Relaxed structures: Hg3SSe2

Films of Hg3SSe2 with (010) faces were cut to different thicknesses. Each has the bulk's composition, and bare surfaces. Indices refer to the conventional cell of the ordered crystal (Cc). On the cubic axes of the simpler crystal in which S and Se aren't told apart, (010) is of the type {110}. The in-plane lattice was held at the bulk's, and all atoms relaxed.

The (010) surface of Hg3SSe2 (Cc), 6.4 Å film, relaxed in r2SCAN:
12
Lattice="7.4627 -0.0015 0 -2.4814 7.0405 0 0 0 17.4131" pbc="T T F"
Se 4.929 4.354 6.311
S 2.4 0.87 6.476
Hg 2.653 3.299 6.979
Hg -2.281 6.851 6.967
Hg 3.42 0.144 8.709
Se 6.018 0.946 8.698
Hg 5.911 3.663 8.705
Se 1.046 4.467 8.715
Hg 2.691 3.33 10.446
Hg -2.319 6.82 10.434
S 4.891 4.39 10.937
Se 2.439 0.834 11.102

The (010) surface of Hg3SSe2 (Cc), 6.4 Å film, relaxed in PBEsol:
12
Lattice="7.3984 -0.0003 0 -2.4589 6.9818 0 0 0 17.4131" pbc="T T F"
Se 4.889 4.318 6.334
S 2.382 0.862 6.485
Hg 2.63 3.267 7.002
Hg -2.258 6.797 6.991
Hg 3.392 0.142 8.702
Se 5.96 0.945 8.699
Hg 5.862 3.633 8.711
Se 1.031 4.436 8.714
Hg 2.671 3.306 10.422
Hg -2.299 6.758 10.411
S 4.852 4.352 10.928
Se 2.419 0.827 11.079

The (010) surface of Hg3SSe2 (Cc), 12.8 Å film, relaxed in r2SCAN:
24
Lattice="7.4627 -0.0015 0 -2.4814 7.0405 0 0 0 23.8299" pbc="T T F"
Se 4.83 4.418 6.296
S 2.302 0.94 6.369
Hg 2.639 3.291 7.197
Hg -2.283 6.865 7.17
Hg 1.208 6.983 8.164
Hg 6.172 3.48 8.314
Se 6.049 0.895 8.899
Se 1.098 4.454 8.931
Se 2.362 0.906 10.637
S 4.86 4.406 10.7
Hg 4.975 6.9 11.239
Hg 2.567 3.469 11.303
Hg -1.164 3.47 12.526
Hg 1.243 6.901 12.591
S 1.129 4.407 13.13
Se 6.093 0.905 13.192
Se 2.318 0.896 14.931
Se 4.83 4.453 14.898
Hg 2.44 3.481 15.516
Hg 4.939 6.982 15.666
Hg -1.092 3.292 16.632
Hg 1.448 6.864 16.66
S 6.034 0.94 17.461
Se 1.099 4.419 17.534

The (010) surface of Hg3SSe2 (Cc), 12.8 Å film, relaxed in PBEsol:
24
Lattice="7.3984 -0.0003 0 -2.4589 6.9818 0 0 0 23.8299" pbc="T T F"
S 2.317 0.911 6.405
Se 4.826 4.353 6.352
Hg 2.628 3.25 7.191
Hg -2.24 6.797 7.157
Hg 1.16 6.958 8.294
Hg 6.044 3.503 8.486
Se 6.02 0.884 8.885
Se 1.099 4.402 8.925
Se 2.377 0.871 10.677
S 4.841 4.356 10.747
Hg 4.9 6.873 11.111
Hg 2.497 3.465 11.172
Hg -1.202 3.465 12.658
Hg 1.201 6.873 12.719
S 1.141 4.356 13.083
Se 6.076 0.871 13.153
Se 2.321 0.884 14.945
Se 4.799 4.402 14.905
Hg 2.345 3.503 15.344
Hg 4.859 6.958 15.536
Hg -1.071 3.251 16.639
Hg 1.46 6.796 16.673
S 6.017 0.911 17.425
Se 1.127 4.354 17.478

The (010) surface of Hg3SSe2 (Cc), 19.3 Å film, relaxed in r2SCAN:
36
Lattice="7.4627 -0.0015 0 -2.4814 7.0405 0 0 0 30.2467" pbc="T T F"
S 2.362 0.901 6.333
Se 4.889 4.372 6.276
Hg 2.664 3.267 7.098
Hg -2.244 6.838 7.067
Hg 1.202 7.002 8.226
Hg 6.084 3.536 8.451
Se 6.095 0.885 8.798
Se 1.117 4.424 8.83
Se 2.443 0.843 10.688
S 4.91 4.37 10.746
Hg 4.977 6.917 11.022
Hg 2.532 3.466 11.059
Hg 6.193 3.544 12.799
Hg 1.094 6.996 12.911
Se 6.103 0.879 13.033
S 1.151 4.405 12.968
Hg 2.404 3.502 15.032
Se 4.925 4.363 15.07
Se 2.435 0.844 15.177
Hg 4.894 7.022 15.215
Se 1.131 4.4 17.213
S 6.123 0.884 17.278
Hg 6.066 3.475 17.336
Hg 3.703 0.024 17.448
Hg 2.486 3.397 19.225
Hg -2.44 6.987 19.188
S 2.419 0.851 19.501
Se 4.934 4.362 19.559
Se 6.089 0.903 21.416
Se 1.123 4.406 21.448
Hg 3.594 0.016 21.795
Hg 6.174 3.481 22.021
Hg -2.308 6.788 23.148
Hg 2.728 3.317 23.18
S 4.852 4.42 23.914
Se 2.398 0.852 23.971

The (010) surface of Hg3SSe2 (Cc), 19.3 Å film, relaxed in PBEsol:
36
Lattice="7.3984 -0.0003 0 -2.4589 6.9818 0 0 0 30.2467" pbc="T T F"
S 2.358 0.881 6.404
Se 4.87 4.319 6.351
Hg 2.65 3.233 7.135
Hg -2.214 6.774 7.104
Hg 1.146 6.979 8.369
Hg 6.002 3.528 8.569
Se 6.045 0.881 8.823
Se 1.106 4.385 8.856
Se 2.426 0.835 10.752
S 4.869 4.333 10.803
Hg 2.486 3.462 11.027
Hg 4.912 6.871 10.985
Hg 6.138 3.517 12.852
Hg 1.126 6.913 12.944
Se 6.072 0.867 13.039
S 1.148 4.355 12.977
Hg 2.382 3.476 15.028
Se 4.885 4.327 15.083
Se 2.415 0.836 15.164
Hg 4.851 6.967 15.219
Se 1.144 4.358 17.207
S 6.077 0.864 17.27
Hg 6.054 3.422 17.303
Hg 3.669 0.027 17.395
Hg -2.443 6.953 19.22
Hg 2.442 3.38 19.261
S 2.399 0.842 19.444
Se 4.895 4.326 19.495
Se 6.035 0.894 21.391
Se 1.116 4.372 21.423
Hg 3.532 0.037 21.678
Hg 6.074 3.488 21.877
Hg 2.714 3.283 23.143
Hg -2.279 6.724 23.112
S 4.828 4.371 23.842
Se 2.4 0.828 23.896
